Relaxed structures: VSnS4

A uniaxial stress strained a sheet of VSnS4 in its plane, at right angles to a shortest lattice vector. Positive strain is tensile. The atoms and the rest of the lattice relaxed, so that the only stress is the imposed one.

A sheet of VSnS4, -2% uniaxial strain in its plane, at right angles to a shortest lattice vector, spin-polarized, relaxed in PBEsol (VASP):
6
Lattice="0 3.4203 0 -6.0971 0 0 0 0 15.8533" pbc="T T F"
S -4.252 0 6.479
S -0.906 1.71 6.535
V 0 0 7.927
Sn -3.049 1.71 7.927
S -5.191 1.71 9.318
S -1.846 0 9.374

A sheet of VSnS4, -1% uniaxial strain in its plane, at right angles to a shortest lattice vector, spin-polarized, relaxed in PBEsol (VASP):
6
Lattice="0 3.41 0 -6.1594 0 0 0 0 15.8533" pbc="T T F"
S -4.303 0 6.486
S -0.918 1.705 6.54
V 0 0 7.927
Sn -3.08 1.705 7.927
S -5.241 1.705 9.314
S -1.856 0 9.367

A sheet of VSnS4, +1% uniaxial strain in its plane, at right angles to a shortest lattice vector, spin-polarized, relaxed in PBEsol (VASP):
6
Lattice="0 3.3896 0 -6.2838 0 0 0 0 15.8533" pbc="T T F"
S -4.405 0 6.499
S -0.943 1.695 6.549
V 0 0 7.927
Sn -3.142 1.695 7.927
S -5.341 1.695 9.305
S -1.879 0 9.354

A sheet of VSnS4, +2% uniaxial strain in its plane, at right angles to a shortest lattice vector, spin-polarized, relaxed in PBEsol (VASP):
6
Lattice="0 3.3795 0 -6.346 0 0 0 0 15.8533" pbc="T T F"
S -4.455 0 6.505
S -0.955 1.69 6.553
V 0 0 7.927
Sn -3.173 1.69 7.927
S -1.891 0 9.348
S -5.391 1.69 9.3

A sheet of VSnS4, +2% uniaxial strain in its plane, at right angles to a shortest lattice vector, other dimensions held, spin-polarized, relaxed in PBEsol (VASP):
6
Lattice="0 3.3996 0 -6.346 0 0 0 0 15.8533" pbc="T T F"
S -4.453 0 6.51
S -0.952 1.7 6.557
V 0 0 7.927
Sn -3.173 1.7 7.927
S -1.893 0 9.343
S -5.394 1.7 9.296
